Relaxed structures: Fe4RhNi3

In Fe4RhNi3, one Rh atom in 4 was replaced by Pd or Ir. All runs used one cell of 32 atoms, in which the atoms and the lattice relaxed.

Fe4RhNi3 (Pmma), spin-polarized, relaxed in r2SCAN:
{"group": "Pmma", "cell": {"a": 8.383, "b": 5.186, "c": 4.349}, "sites": [["Fe", "4g", 0, 0.2421, 0], ["Fe", "4k", 0.25, 0.2432, 0.3723], ["Ni", "2c", 0, 0, 0.5], ["Ni", "2e", 0.25, 0, 0.8609], ["Ni", "2f", 0.25, 0.5, 0.8768], ["Rh", "2d", 0, 0.5, 0.5]]}

Pd substituting for Rh in Fe4RhNi3 (Pmma), 1 in 4, spin-polarized, relaxed in r2SCAN (doubtful: the cells may differ in a second way, such as a distortion that only some of them made, so their differences needn't come from the stated change):
{"group": "C2/m", "cell": {"a": 8.72, "b": 10.386, "c": 8.36, "beta": 92.63}, "sites": [["Fe", "8j", 0.0687, 0.3724, 0.2547], ["Fe", "8j", 0.0716, 0.1301, 0.253], ["Fe", "8j", 0.2484, 0.3704, 0.4999], ["Fe", "8j", 0.2497, 0.3715, 0.0012], ["Ni", "4g", 0, 0.2501, 0], ["Ni", "4h", 0, 0.2487, 0.5], ["Ni", "4i", 0.1839, 0, 0.7525], ["Ni", "4i", 0.1865, 0.5, 0.7533], ["Ni", "8j", 0.1762, 0.2497, 0.7528], ["Pd", "2c", 0, 0, 0.5], ["Rh", "2a", 0, 0, 0], ["Rh", "2b", 0, 0.5, 0], ["Rh", "2d", 0, 0.5, 0.5]]}

Pd substituting for Rh in Fe4RhNi3 (Pmma), 1 in 4, spin-polarized, relaxed in PBEsol:
{"group": "C2/m", "cell": {"a": 8.722, "b": 10.093, "c": 8.22, "beta": 90.04}, "sites": [["Fe", "8j", 0.0823, 0.3731, 0.2499], ["Fe", "8j", 0.084, 0.1293, 0.2482], ["Fe", "8j", 0.2481, 0.371, 0.4998], ["Fe", "8j", 0.2496, 0.3719, 0.001], ["Ni", "4g", 0, 0.2501, 0], ["Ni", "4h", 0, 0.2495, 0.5], ["Ni", "4i", 0.1739, 0, 0.7499], ["Ni", "4i", 0.1747, 0.5, 0.7498], ["Ni", "8j", 0.1669, 0.2497, 0.7502], ["Pd", "2c", 0, 0, 0.5], ["Rh", "2a", 0, 0, 0], ["Rh", "2b", 0, 0.5, 0], ["Rh", "2d", 0, 0.5, 0.5]]}

Ir substituting for Rh in Fe4RhNi3 (Pmma), 1 in 4, spin-polarized, relaxed in r2SCAN (doubtful: the cells may differ in a second way, such as a distortion that only some of them made, so their differences needn't come from the stated change):
{"group": "C2/m", "cell": {"a": 8.701, "b": 10.381, "c": 8.382, "beta": 90.65}, "sites": [["Fe", "8j", 0.0647, 0.3711, 0.251], ["Fe", "8j", 0.0652, 0.1278, 0.2502], ["Fe", "8j", 0.2495, 0.3709, 0.5007], ["Fe", "8j", 0.25, 0.1288, 0.9998], ["Ir", "2c", 0, 0, 0.5], ["Ni", "4g", 0, 0.25, 0], ["Ni", "4h", 0, 0.2501, 0.5], ["Ni", "4i", 0.1864, 0.5, 0.7517], ["Ni", "4i", 0.1879, 0, 0.7505], ["Ni", "8j", 0.1799, 0.2501, 0.7509], ["Rh", "2a", 0, 0, 0], ["Rh", "2b", 0, 0.5, 0], ["Rh", "2d", 0, 0.5, 0.5]]}

Ir substituting for Rh in Fe4RhNi3 (Pmma), 1 in 4, spin-polarized, relaxed in PBEsol:
{"group": "C2/m", "cell": {"a": 8.711, "b": 10.058, "c": 8.219, "beta": 90.03}, "sites": [["Fe", "8j", 0.0831, 0.3724, 0.2501], ["Fe", "8j", 0.0833, 0.1266, 0.25], ["Fe", "8j", 0.2498, 0.1281, 0.0005], ["Fe", "8j", 0.2499, 0.128, 0.4993], ["Ir", "2c", 0, 0, 0.5], ["Ni", "4g", 0, 0.25, 0], ["Ni", "4h", 0, 0.2502, 0.5], ["Ni", "4i", 0.1729, 0.5, 0.7505], ["Ni", "4i", 0.1737, 0, 0.7501], ["Ni", "8j", 0.167, 0.25, 0.7501], ["Rh", "2a", 0, 0, 0], ["Rh", "2b", 0, 0.5, 0], ["Rh", "2d", 0, 0.5, 0.5]]}
